Relaxed structures: YRu2Zn2C

In YRu2Zn2C, one C atom in 4 was replaced by N, P or Cl. All runs used one cell of 24 atoms, in which the atoms and the lattice relaxed.

YRu2Zn2C (P4/mmm), relaxed in HSE06:
{"group": "P4/mmm", "cell": {"a": 4.063, "c": 5.426}, "sites": [["C", "1b", 0, 0, 0.5], ["Ru", "2e", 0, 0.5, 0.5], ["Y", "1a", 0, 0, 0], ["Zn", "2h", 0.5, 0.5, 0.2206]]}

YRu2Zn2C (P4/mmm), relaxed in HISS:
{"group": "P4/mmm", "cell": {"a": 4.055, "c": 5.398}, "sites": [["C", "1b", 0, 0, 0.5], ["Ru", "2e", 0, 0.5, 0.5], ["Y", "1a", 0, 0, 0], ["Zn", "2h", 0.5, 0.5, 0.2217]]}

N substituting for C in YRu2Zn2C (P4/mmm), 1 in 4, relaxed in r2SCAN:
{"group": "I4/mmm", "cell": {"a": 8.138, "c": 10.815}, "sites": [["C", "2a", 0, 0, 0], ["C", "4c", 0, 0.5, 0], ["N", "2b", 0, 0, 0.5], ["Ru", "8i", 0, 0.2475, 0], ["Ru", "8j", 0, 0.2543, 0.5], ["Y", "4d", 0, 0.5, 0.25], ["Y", "4e", 0, 0, 0.2609], ["Zn", "16m", 0.2479, 0.2479, 0.1415]]}

N substituting for C in YRu2Zn2C (P4/mmm), 1 in 4, relaxed in PBEsol:
{"group": "I4/mmm", "cell": {"a": 8.076, "c": 10.779}, "sites": [["C", "2a", 0, 0, 0], ["C", "4c", 0, 0.5, 0], ["N", "2b", 0, 0, 0.5], ["Ru", "8i", 0, 0.2484, 0], ["Ru", "8j", 0, 0.2525, 0.5], ["Y", "4d", 0, 0.5, 0.25], ["Y", "4e", 0, 0, 0.2578], ["Zn", "16m", 0.2483, 0.2483, 0.1421]]}

N substituting for C in YRu2Zn2C (P4/mmm), 1 in 4, relaxed in HSE06:
{"group": "I4/mmm", "cell": {"a": 8.118, "c": 10.854}, "sites": [["C", "2a", 0, 0, 0], ["C", "4c", 0, 0.5, 0], ["N", "2b", 0, 0, 0.5], ["Ru", "8i", 0, 0.2473, 0], ["Ru", "8j", 0, 0.2545, 0.5], ["Y", "4d", 0, 0.5, 0.25], ["Y", "4e", 0, 0, 0.2629], ["Zn", "16m", 0.2473, 0.2473, 0.1403]]}

N substituting for C in YRu2Zn2C (P4/mmm), 1 in 4, relaxed in HISS:
{"group": "I4/mmm", "cell": {"a": 8.115, "c": 10.786}, "sites": [["C", "2a", 0, 0, 0], ["C", "4c", 0, 0.5, 0], ["N", "2b", 0, 0, 0.5], ["Ru", "8i", 0, 0.2464, 0], ["Ru", "8j", 0, 0.2567, 0.5], ["Y", "4d", 0, 0.5, 0.25], ["Y", "4e", 0, 0, 0.269], ["Zn", "16m", 0.2465, 0.2465, 0.1395]]}

P substituting for C in YRu2Zn2C (P4/mmm), 1 in 4, relaxed in r2SCAN:
{"group": "I4/mmm", "cell": {"a": 8.297, "c": 10.861}, "sites": [["C", "2a", 0, 0, 0], ["C", "4c", 0, 0.5, 0], ["P", "2b", 0, 0, 0.5], ["Ru", "8i", 0, 0.2451, 0], ["Ru", "8j", 0, 0.2685, 0.5], ["Y", "4d", 0, 0.5, 0.25], ["Y", "4e", 0, 0, 0.2343], ["Zn", "16m", 0.249, 0.249, 0.3597]]}

P substituting for C in YRu2Zn2C (P4/mmm), 1 in 4, relaxed in PBEsol:
{"group": "I4/mmm", "cell": {"a": 8.244, "c": 10.802}, "sites": [["C", "2a", 0, 0, 0], ["C", "4c", 0, 0.5, 0], ["P", "2b", 0, 0, 0.5], ["Ru", "8i", 0, 0.2458, 0], ["Ru", "8j", 0, 0.268, 0.5], ["Y", "4d", 0, 0.5, 0.25], ["Y", "4e", 0, 0, 0.2343], ["Zn", "16m", 0.2488, 0.2488, 0.3592]]}

P substituting for C in YRu2Zn2C (P4/mmm), 1 in 4, relaxed in HSE06:
{"group": "I4/mmm", "cell": {"a": 8.28, "c": 10.903}, "sites": [["C", "2a", 0, 0, 0], ["C", "4c", 0, 0.5, 0], ["P", "2b", 0, 0, 0.5], ["Ru", "8i", 0, 0.2446, 0], ["Ru", "8j", 0, 0.2692, 0.5], ["Y", "4d", 0, 0.5, 0.25], ["Y", "4e", 0, 0, 0.2323], ["Zn", "16m", 0.2486, 0.2486, 0.361]]}

P substituting for C in YRu2Zn2C (P4/mmm), 1 in 4, relaxed in HISS:
{"group": "I4/mmm", "cell": {"a": 8.262, "c": 10.85}, "sites": [["C", "2a", 0, 0, 0], ["C", "4c", 0, 0.5, 0], ["P", "2b", 0, 0, 0.5], ["Ru", "8i", 0, 0.2443, 0], ["Ru", "8j", 0, 0.2694, 0.5], ["Y", "4d", 0, 0.5, 0.25], ["Y", "4e", 0, 0, 0.2323], ["Zn", "16m", 0.2488, 0.2488, 0.3616]]}

Cl substituting for C in YRu2Zn2C (P4/mmm), 1 in 4, relaxed in r2SCAN:
{"group": "I4mm", "cell": {"a": 8.231, "c": 11.064}, "sites": [["C", "2a", 0, 0, 0.2356], ["C", "4b", 0, 0.5, 0.2553], ["Cl", "2a", 0, 0, 0.6941], ["Ru", "8d", 0, 0.2456, 0.2522], ["Ru", "8d", 0, 0.2666, 0.7601], ["Y", "2a", 0, 0, 0.0037], ["Y", "2a", 0, 0, 0.4595], ["Y", "4b", 0, 0.5, 0.0048], ["Zn", "8c", 0.2487, 0.2487, 0.8967], ["Zn", "8c", 0.2493, 0.2493, 0.6139]]}

Cl substituting for C in YRu2Zn2C (P4/mmm), 1 in 4, relaxed in PBEsol:
{"group": "I4mm", "cell": {"a": 8.153, "c": 11.026}, "sites": [["C", "2a", 0, 0, 0.2351], ["C", "4b", 0, 0.5, 0.2533], ["Cl", "2a", 0, 0, 0.6915], ["Ru", "8d", 0, 0.2471, 0.2532], ["Ru", "8d", 0, 0.2632, 0.7603], ["Y", "2a", 0, 0, 0.0042], ["Y", "2a", 0, 0, 0.459], ["Y", "4b", 0, 0.5, 0.0045], ["Zn", "8c", 0.2484, 0.2484, 0.8978], ["Zn", "8c", 0.2491, 0.2491, 0.6136]]}

Cl substituting for C in YRu2Zn2C (P4/mmm), 1 in 4, relaxed in HSE06:
{"group": "I4mm", "cell": {"a": 8.207, "c": 11.111}, "sites": [["C", "2a", 0, 0, 0.2376], ["C", "4b", 0, 0.5, 0.2558], ["Cl", "2a", 0, 0, 0.6951], ["Ru", "8d", 0, 0.2457, 0.2527], ["Ru", "8d", 0, 0.2663, 0.7591], ["Y", "2a", 0, 0, 0.0047], ["Y", "2a", 0, 0, 0.4595], ["Y", "4b", 0, 0.5, 0.0043], ["Zn", "8c", 0.2483, 0.2483, 0.8952], ["Zn", "8c", 0.2495, 0.2495, 0.6148]]}

Cl substituting for C in YRu2Zn2C (P4/mmm), 1 in 4, relaxed in HISS:
{"group": "I4mm", "cell": {"a": 8.199, "c": 11.047}, "sites": [["C", "2a", 0, 0, 0.2379], ["C", "4b", 0, 0.5, 0.2571], ["Cl", "2a", 0, 0, 0.6972], ["Ru", "8d", 0, 0.2455, 0.252], ["Ru", "8d", 0, 0.267, 0.7593], ["Y", "2a", 0, 0, 0.0032], ["Y", "2a", 0, 0, 0.4601], ["Y", "4b", 0, 0.5, 0.0041], ["Zn", "8c", 0.2491, 0.2491, 0.8945], ["Zn", "8c", 0.2496, 0.2496, 0.6152]]}
